Relaxed structures: TmCd3

Superlattices of TmCd3 and TmAl3 were built with (111) interfaces. Each has n planes of Cd and then n of Al, and n was varied. Each stands free: its atoms and lattice relaxed, so the two kinds of layer share one in-plane lattice. The two pure crystals are given unstrained, in the same structure.

TmCd3 (Pm-3m), spin-polarized, relaxed in LDA+U (our DFT code):
{"group": "Pm-3m", "cell": {"a": 4.469}, "sites": [["Cd", "3c", 0, 0.5, 0.5], ["Tm", "1a", 0, 0, 0]]}

TmAl3 (Pm-3m), spin-polarized, relaxed in PBEsol (VASP):
{"group": "Pm-3m", "cell": {"a": 4.182}, "sites": [["Al", "3c", 0, 0.5, 0.5], ["Tm", "1a", 0, 0, 0]]}

TmAl3 (Pm-3m), spin-polarized, relaxed in LDA+U (our DFT code):
{"group": "Pm-3m", "cell": {"a": 4.154}, "sites": [["Al", "3c", 0, 0.5, 0.5], ["Tm", "1a", 0, 0, 0]]}

TmAl3 (Pm-3m), spin-polarized, relaxed in r2SCAN (our DFT code):
{"group": "Pm-3m", "cell": {"a": 4.2}, "sites": [["Al", "3c", 0, 0.5, 0.5], ["Tm", "1a", 0, 0, 0]]}
